Relaxed structures: CsOs2O6

In CsOs2O6, one Cs atom in 4 was replaced by K or Ba. All runs used one cell of 36 atoms, in which the atoms and the lattice relaxed.

CsOs2O6 (I41/amd), relaxed in r2SCAN (VASP):
{"group": "I4_1/amd", "origin": 2, "cell": {"a": 7.205, "c": 10.188}, "sites": [["Cs", "4b", 0, 0.25, 0.375], ["O", "8e", 0, 0.25, 0.0637], ["O", "16g", 0.1895, 0.0605, 0.875], ["Os", "8c", 0, 0, 0]]}

K substituting for Cs in CsOs2O6 (I41/amd), 1 in 4, relaxed in PBEsol (VASP):
{"group": "C222", "cell": {"a": 10.15, "b": 10.151, "c": 10.153}, "sites": [["Cs", "2c", 0, 0.5, 0.5], ["Cs", "4k", 0.25, 0.25, 0.2491], ["K", "2a", 0, 0, 0], ["O", "4e", 0.1903, 0.5, 0], ["O", "4f", 0.1845, 0, 0.5], ["O", "4g", 0, 0.2966, 0], ["O", "4h", 0, 0.1974, 0.5], ["O", "4i", 0, 0, 0.3111], ["O", "4j", 0, 0.5, 0.1793], ["O", "4k", 0.25, 0.25, 0.5546], ["O", "4k", 0.25, 0.25, 0.9465], ["O", "8l", 0.0546, 0.2505, 0.7498], ["O", "8l", 0.2495, 0.4287, 0.7502], ["Os", "8l", 0.1242, 0.1265, 0.625], ["Os", "8l", 0.1246, 0.373, 0.8769]]}

Ba substituting for Cs in CsOs2O6 (I41/amd), 1 in 4, relaxed in PBEsol (VASP):
{"group": "C222", "cell": {"a": 10.131, "b": 10.132, "c": 10.126}, "sites": [["Ba", "2a", 0, 0, 0], ["Cs", "2c", 0, 0.5, 0.5], ["Cs", "4k", 0.25, 0.25, 0.2563], ["O", "4e", 0.2097, 0.5, 0], ["O", "4f", 0.1833, 0, 0.5], ["O", "4g", 0, 0.2902, 0], ["O", "4h", 0, 0.1861, 0.5], ["O", "4i", 0, 0, 0.2917], ["O", "4j", 0, 0.5, 0.1629], ["O", "4k", 0.25, 0.25, 0.5632], ["O", "4k", 0.25, 0.25, 0.9508], ["O", "8l", 0.0597, 0.2499, 0.7521], ["O", "8l", 0.2499, 0.4393, 0.7519], ["Os", "8l", 0.1245, 0.1249, 0.6273], ["Os", "8l", 0.1261, 0.3738, 0.8803]]}

Ba substituting for Cs in CsOs2O6 (I41/amd), 1 in 4, relaxed in r2SCAN (VASP):
{"group": "C222", "cell": {"a": 10.151, "b": 10.152, "c": 10.147}, "sites": [["Ba", "2a", 0, 0, 0], ["Cs", "2c", 0, 0.5, 0.5], ["Cs", "4k", 0.25, 0.25, 0.2563], ["O", "4e", 0.2088, 0.5, 0], ["O", "4f", 0.1834, 0, 0.5], ["O", "4g", 0, 0.2911, 0], ["O", "4h", 0, 0.1861, 0.5], ["O", "4i", 0, 0, 0.2925], ["O", "4j", 0, 0.5, 0.1637], ["O", "4k", 0.25, 0.25, 0.563], ["O", "4k", 0.25, 0.25, 0.9498], ["O", "8l", 0.06, 0.2498, 0.7517], ["O", "8l", 0.2499, 0.4391, 0.7515], ["Os", "8l", 0.1246, 0.125, 0.627], ["Os", "8l", 0.126, 0.374, 0.8798]]}
